Relaxed structures: ZnGa2O4

The amount of Rh in ZnGa2O4 was varied, by putting it in place of one Zn atom in cells of 56 and 28 atoms. In each cell the atoms and the lattice relaxed.

Rh substituting for Zn in ZnGa2O4 (Fd-3m), 12.5% Rh, spin-polarized, relaxed in HSE06:
{"group": "P-43m", "cell": {"a": 8.364}, "sites": [["Ga", "4e", 0.3755, 0.3755, 0.6245], ["Ga", "12i", 0.1266, 0.1266, 0.6222], ["O", "4e", 0.144, 0.144, 0.856], ["O", "4e", 0.3869, 0.3869, 0.3869], ["O", "12i", 0.1126, 0.1126, 0.3863], ["O", "12i", 0.1379, 0.3647, 0.6353], ["Rh", "1a", 0, 0, 0], ["Zn", "3c", 0, 0.5, 0.5], ["Zn", "4e", 0.2501, 0.2501, 0.2501]]}

Rh substituting for Zn in ZnGa2O4 (Fd-3m), 12.5% Rh, spin-polarized, relaxed in PBEsol:
{"group": "P-43m", "cell": {"a": 8.366}, "sites": [["Ga", "4e", 0.3755, 0.3755, 0.6245], ["Ga", "12i", 0.1264, 0.1264, 0.6222], ["O", "4e", 0.1431, 0.1431, 0.8569], ["O", "4e", 0.3863, 0.3863, 0.3863], ["O", "12i", 0.1132, 0.1132, 0.3857], ["O", "12i", 0.1372, 0.3652, 0.6348], ["Rh", "1a", 0, 0, 0], ["Zn", "3c", 0, 0.5, 0.5], ["Zn", "4e", 0.2497, 0.2497, 0.2497]]}

Rh substituting for Zn in ZnGa2O4 (Fd-3m), 12.5% Rh, spin-polarized, relaxed in r2SCAN:
{"group": "P-43m", "cell": {"a": 8.358}, "sites": [["Ga", "4e", 0.3755, 0.3755, 0.6245], ["Ga", "12i", 0.1266, 0.1266, 0.622], ["O", "4e", 0.1442, 0.1442, 0.8558], ["O", "4e", 0.3866, 0.3866, 0.3866], ["O", "12i", 0.1129, 0.1129, 0.3859], ["O", "12i", 0.1377, 0.3651, 0.6349], ["Rh", "1a", 0, 0, 0], ["Zn", "3c", 0, 0.5, 0.5], ["Zn", "4e", 0.25, 0.25, 0.25]]}

Rh substituting for Zn in ZnGa2O4 (Fd-3m), 25% Rh, spin-polarized, relaxed in HSE06:
{"group": "P-4m2", "cell": {"a": 5.933, "c": 8.398}, "sites": [["Ga", "4j", 0, 0.2475, 0.1282], ["Ga", "4k", 0.2479, 0.5, 0.3784], ["O", "4j", 0, 0.2264, 0.8878], ["O", "4j", 0, 0.2726, 0.3662], ["O", "4k", 0.2156, 0.5, 0.1453], ["O", "4k", 0.2747, 0.5, 0.6135], ["Rh", "1b", 0.5, 0.5, 0], ["Zn", "1d", 0, 0, 0.5], ["Zn", "2g", 0, 0.5, 0.7498]]}

Rh substituting for Zn in ZnGa2O4 (Fd-3m), 25% Rh, spin-polarized, relaxed in PBEsol:
{"group": "P-4m2", "cell": {"a": 5.933, "c": 8.398}, "sites": [["Ga", "4j", 0, 0.2472, 0.1279], ["Ga", "4k", 0.2481, 0.5, 0.3784], ["O", "4j", 0, 0.2275, 0.8874], ["O", "4j", 0, 0.2715, 0.3666], ["O", "4k", 0.2171, 0.5, 0.1443], ["O", "4k", 0.2735, 0.5, 0.6142], ["Rh", "1b", 0.5, 0.5, 0], ["Zn", "1d", 0, 0, 0.5], ["Zn", "2g", 0, 0.5, 0.7506]]}

Rh substituting for Zn in ZnGa2O4 (Fd-3m), 25% Rh, spin-polarized, relaxed in r2SCAN:
{"group": "P-4m2", "cell": {"a": 5.929, "c": 8.395}, "sites": [["Ga", "4j", 0, 0.2473, 0.1284], ["Ga", "4k", 0.2478, 0.5, 0.3787], ["O", "4j", 0, 0.227, 0.8877], ["O", "4j", 0, 0.2719, 0.3667], ["O", "4k", 0.2155, 0.5, 0.1457], ["O", "4k", 0.2741, 0.5, 0.6139], ["Rh", "1b", 0.5, 0.5, 0], ["Zn", "1d", 0, 0, 0.5], ["Zn", "2g", 0, 0.5, 0.75]]}
